Hexagonal Gd3Pd7BC from first principles

The starting structure is that of Er3Ni7B2 (P63/mmc), with Er replaced by Gd, the B on one of its sites replaced by C, and Ni replaced by Pd.

VASP relaxed the atoms and the lattice in PBE+U, with PBE PAW potentials (B, C, Pd, Gd), a 520 eV cutoff, Gaussian smearing of 0.1 eV, U = 6 eV on Gd f and 6×6×2 k-points along the computed cell's own vectors. The spins are collinear and spin–orbit coupling is left out, so no moment has an orbital part. An atom's moment is the part within a sphere round it, so the atoms' moments needn't add up to the cell's. In a test, a search of spin orders like the one below ended with antiparallel spins for three in four known antiferromagnets, and with parallel ones for seven in eight ferromagnets.

Computing times, on virtual CPUs of a shared server
Method | k-points | Work | Runs | Total CPU time
PBE+U (VASP) | 6×6×2 | 1 cell of 24 atoms, relaxed | 4 | 22 h
A total includes any relaxation, mostly from another method's geometry, and further runs for band edges, spin states, other properties or references, whose cells and meshes can differ.

The PBE+U formation energy is against the pure elements, each relaxed by the same method, and has no fitted corrections. In a test on known compounds, such values lay typically 0.05 eV per atom from measured enthalpies, and over 0.18 in one case of ten. It doesn't show whether the crystal is stable against other compounds.

Net spin moment of the 24-atom cell: PBE+U gives 43.81 μB
Formation energy: PBE+U gives −0.471 eV/atom
Volume: PBE+U gives 16.79 Å³ per atom

In PBE+U the state given has parallel spins, and no gap or one of under 0.1 eV. Its spins started with sizes of 7 μB on Gd. The crystal was first relaxed from a start with parallel spins, and two other patterns of signs were then tried at that geometry. The first state is the one given. The nearest other had antiparallel spins that don't cancel, with a net moment of 29.15 μB for this cell, and lay 8 meV per atom of Gd above it. So small a difference leaves the true order open. The relaxation kept the symmetry of the atoms and their starting spins. Any distortions of under 0.02 Å were then averaged out.

The crystal is hexagonal (P63/mmc). Its 24-atom cell in extended XYZ format, in Å:
24
Lattice="5.5511 0 0 -2.7756 4.8074 0 0 0 15.1002" pbc="T T T"
B 0 0 3.775
B 0 0 11.325
C 0 3.205 11.325
C 2.776 1.602 3.775
Pd 0 1.616 12.791
Pd 1.376 3.999 12.791
Pd 0 0 7.55
Pd 0 0 0
Pd 1.376 3.999 9.859
Pd 2.776 3.192 2.309
Pd 4.152 0.808 2.309
Pd -1.376 3.999 9.859
Pd 0 1.616 9.859
Pd 1.399 0.808 5.241
Pd 2.776 3.192 5.241
Pd 1.399 0.808 2.309
Pd 4.152 0.808 5.241
Pd -1.376 3.999 12.791
Gd 2.776 1.602 14.618
Gd 0 3.205 7.067
Gd 0 3.205 0.483
Gd 2.776 1.602 8.033
Gd 0 3.205 3.775
Gd 2.776 1.602 11.325

Spin moments in μB, in the same order of atoms:
PBE+U: −0.02 −0.02 −0.02 −0.02 −0.02 −0.02 −0.03 −0.03 −0.02 −0.02 −0.02 −0.02 −0.02 −0.02 −0.02 −0.02 −0.02 −0.02 6.97 6.97 6.97 6.97 7.00 7.00